Relaxed structures: HfCu2

Films of HfCu2 with (11-20) faces were cut to different thicknesses. Each has the bulk's composition, and bare surfaces. The in-plane lattice was held at the bulk's, and all atoms relaxed.

HfCu2 (P6/mmm), relaxed in r2SCAN+rVV10:
{"group": "P6/mmm", "cell": {"a": 4.219, "c": 2.841}, "sites": [["Cu", "2d", "1/3", "2/3", 0.5], ["Hf", "1a", 0, 0, 0]]}

The (11-20) surface of HfCu2 (P6/mmm), 6.3 Å film, relaxed in r2SCAN:
9
Lattice="2.8609 0 0 0 7.3289 0 0 0 17.2226" pbc="T T F"
Cu 1.43 1.229 6.465
Cu 1.43 6.1 6.465
Hf 0 3.664 6.671
Hf 0 0 8.611
Cu 1.43 2.413 8.611
Cu 1.43 4.916 8.611
Hf 0 3.664 10.552
Cu 1.43 1.229 10.758
Cu 1.43 6.1 10.758

The (11-20) surface of HfCu2 (P6/mmm), 6.3 Å film, relaxed in PBEsol:
9
Lattice="2.8177 0 0 0 7.3111 0 0 0 17.2226" pbc="T T F"
Cu 1.409 1.227 6.475
Cu 1.409 6.084 6.475
Hf 0 3.656 6.649
Hf 0 0 8.611
Cu 1.409 2.419 8.611
Cu 1.409 4.892 8.611
Hf 0 3.656 10.573
Cu 1.409 1.227 10.748
Cu 1.409 6.084 10.748

The (11-20) surface of HfCu2 (P6/mmm), 6.3 Å film, relaxed in r2SCAN+rVV10:
9
Lattice="2.8429 0 0 0 7.3049 0 0 0 17.2226" pbc="T T F"
Cu 1.421 1.224 6.467
Cu 1.421 6.081 6.467
Hf 0 3.652 6.664
Hf 0 0 8.611
Cu 1.421 2.407 8.611
Cu 1.421 4.898 8.611
Hf 0 3.652 10.558
Cu 1.421 1.224 10.755
Cu 1.421 6.081 10.755

The (11-20) surface of HfCu2 (P6/mmm), 8.4 Å film, relaxed in r2SCAN:
12
Lattice="2.8609 0 0 0 7.3289 0 0 0 19.3339" pbc="T T F"
Cu 1.43 1.241 6.485
Cu 1.43 6.088 6.485
Hf 0 3.664 6.656
Hf 0 0 8.561
Cu 1.43 2.453 8.647
Cu 1.43 4.876 8.647
Cu 1.43 1.212 10.686
Cu 1.43 6.117 10.686
Hf 0 3.664 10.773
Hf 0 0 12.678
Cu 1.43 2.424 12.849
Cu 1.43 4.905 12.849

The (11-20) surface of HfCu2 (P6/mmm), 8.4 Å film, relaxed in PBEsol:
12
Lattice="2.8177 0 0 0 7.3111 0 0 0 19.3339" pbc="T T F"
Cu 1.409 1.237 6.489
Cu 1.409 6.074 6.489
Hf 0 3.656 6.658
Hf 0 0 8.568
Cu 1.409 2.445 8.647
Cu 1.409 4.866 8.647
Cu 1.409 1.211 10.687
Cu 1.409 6.1 10.687
Hf 0 3.656 10.766
Hf 0 0 12.676
Cu 1.409 2.419 12.845
Cu 1.409 4.892 12.845

The (11-20) surface of HfCu2 (P6/mmm), 8.4 Å film, relaxed in r2SCAN+rVV10:
12
Lattice="2.8429 0 0 0 7.3049 0 0 0 19.3339" pbc="T T F"
Cu 1.421 1.234 6.49
Cu 1.421 6.07 6.49
Hf 0 3.652 6.652
Hf 0 0 8.57
Cu 1.421 2.444 8.647
Cu 1.421 4.861 8.647
Cu 1.421 1.209 10.687
Cu 1.421 6.096 10.687
Hf 0 3.652 10.764
Hf 0 0 12.682
Cu 1.421 2.418 12.844
Cu 1.421 4.887 12.844

The (11-20) surface of HfCu2 (P6/mmm), 10.6 Å film, relaxed in r2SCAN:
15
Lattice="2.8609 0 0 0 7.3289 0 0 0 21.4452" pbc="T T F"
Cu 1.43 1.236 6.495
Cu 1.43 6.093 6.495
Hf 0 3.664 6.626
Hf 0 0 8.604
Cu 1.43 2.448 8.63
Cu 1.43 4.881 8.63
Cu 1.43 1.216 10.723
Hf 0 3.664 10.723
Cu 1.43 6.113 10.723
Hf 0 0 12.842
Cu 1.43 2.448 12.815
Cu 1.43 4.881 12.815
Hf 0 3.664 14.819
Cu 1.43 1.236 14.95
Cu 1.43 6.093 14.95

The (11-20) surface of HfCu2 (P6/mmm), 10.6 Å film, relaxed in PBEsol:
15
Lattice="2.8177 0 0 0 7.3111 0 0 0 21.4452" pbc="T T F"
Cu 1.409 1.234 6.503
Cu 1.409 6.077 6.503
Hf 0 3.656 6.636
Hf 0 0 8.609
Cu 1.409 2.442 8.635
Cu 1.409 4.869 8.635
Cu 1.409 1.213 10.723
Hf 0 3.656 10.723
Cu 1.409 6.098 10.723
Hf 0 0 12.836
Cu 1.409 2.442 12.81
Cu 1.409 4.869 12.81
Hf 0 3.656 14.809
Cu 1.409 1.234 14.942
Cu 1.409 6.077 14.942

The (11-20) surface of HfCu2 (P6/mmm), 10.6 Å film, relaxed in r2SCAN+rVV10:
15
Lattice="2.8429 0 0 0 7.3049 0 0 0 21.4452" pbc="T T F"
Cu 1.421 1.231 6.502
Cu 1.421 6.074 6.502
Hf 0 3.652 6.626
Hf 0 0 8.612
Cu 1.421 2.44 8.633
Cu 1.421 4.865 8.633
Cu 1.421 1.213 10.723
Hf 0 3.652 10.723
Cu 1.421 6.092 10.723
Hf 0 0 12.833
Cu 1.421 2.44 12.812
Cu 1.421 4.865 12.812
Hf 0 3.652 14.819
Cu 1.421 1.231 14.943
Cu 1.421 6.074 14.943

The (11-20) surface of HfCu2 (P6/mmm), 12.7 Å film, relaxed in r2SCAN:
18
Lattice="2.8609 0 0 0 7.3289 0 0 0 23.5565" pbc="T T F"
Cu 1.43 1.238 6.49
Cu 1.43 6.091 6.49
Hf 0 3.664 6.625
Hf 0 0 8.59
Cu 1.43 2.452 8.634
Cu 1.43 4.877 8.634
Cu 1.43 1.221 10.713
Cu 1.43 6.108 10.713
Hf 0 3.664 10.756
Hf 0 0 12.801
Cu 1.43 2.444 12.844
Cu 1.43 4.885 12.844
Cu 1.43 1.212 14.923
Cu 1.43 6.117 14.923
Hf 0 3.664 14.967
Hf 0 0 16.931
Cu 1.43 2.426 17.067
Cu 1.43 4.902 17.067

The (11-20) surface of HfCu2 (P6/mmm), 12.7 Å film, relaxed in PBEsol:
18
Lattice="2.8177 0 0 0 7.3111 0 0 0 23.5565" pbc="T T F"
Cu 1.409 1.235 6.497
Cu 1.409 6.076 6.497
Hf 0 3.656 6.641
Hf 0 0 8.597
Cu 1.409 2.445 8.641
Cu 1.409 4.866 8.641
Cu 1.409 1.217 10.716
Cu 1.409 6.094 10.716
Hf 0 3.656 10.757
Hf 0 0 12.799
Cu 1.409 2.438 12.841
Cu 1.409 4.873 12.841
Cu 1.409 1.211 14.916
Cu 1.409 6.1 14.916
Hf 0 3.656 14.959
Hf 0 0 16.915
Cu 1.409 2.42 17.06
Cu 1.409 4.891 17.06

The (11-20) surface of HfCu2 (P6/mmm), 12.7 Å film, relaxed in r2SCAN+rVV10:
18
Lattice="2.8429 0 0 0 7.3049 0 0 0 23.5565" pbc="T T F"
Cu 1.421 1.232 6.5
Cu 1.421 6.073 6.5
Hf 0 3.652 6.631
Hf 0 0 8.602
Cu 1.421 2.444 8.64
Cu 1.421 4.861 8.64
Cu 1.421 1.217 10.716
Cu 1.421 6.088 10.716
Hf 0 3.652 10.757
Hf 0 0 12.8
Cu 1.421 2.435 12.841
Cu 1.421 4.87 12.841
Cu 1.421 1.209 14.916
Cu 1.421 6.096 14.916
Hf 0 3.652 14.954
Hf 0 0 16.926
Cu 1.421 2.42 17.057
Cu 1.421 4.884 17.057
